Relaxed structures: LaBi2O4Br

The amount of Sn in LaBi2O4Br was varied, by putting it in place of one Bi atom in cells of 32 and 16 atoms. In each cell the atoms and the lattice relaxed.

Sn substituting for Bi in LaBi2O4Br (P4/mmm), 12.5% Sn, spin-polarized, relaxed in PBE (VASP):
{"group": "I4mm", "cell": {"a": 8.008, "c": 18.905}, "sites": [["Bi", "2a", 0, 0, 0.1128], ["Bi", "2a", 0, 0, 0.3881], ["Bi", "2a", 0, 0, 0.8865], ["Bi", "4b", 0, 0.5, 0.1124], ["Bi", "4b", 0, 0.5, 0.3869], ["Br", "8c", 0.2459, 0.2459, 0.9991], ["La", "8c", 0.2493, 0.2493, 0.2503], ["O", "8d", 0, 0.2469, 0.6692], ["O", "8d", 0, 0.2492, 0.3302], ["O", "8d", 0, 0.2508, 0.829], ["O", "8d", 0, 0.2512, 0.17], ["Sn", "2a", 0, 0, 0.6227]]}

Sn substituting for Bi in LaBi2O4Br (P4/mmm), 25% Sn, spin-polarized, relaxed in PBE (VASP):
{"group": "I4mm", "cell": {"a": 5.656, "c": 18.778}, "sites": [["Bi", "2a", 0, 0, 0.1382], ["Bi", "2a", 0, 0, 0.6373], ["Bi", "2a", 0, 0, 0.861], ["Br", "4b", 0, 0.5, 0.2506], ["La", "4b", 0, 0.5, 0.4999], ["O", "8c", 0.2479, 0.2479, 0.4183], ["O", "8c", 0.25, 0.25, 0.0796], ["Sn", "2a", 0, 0, 0.3707]]}
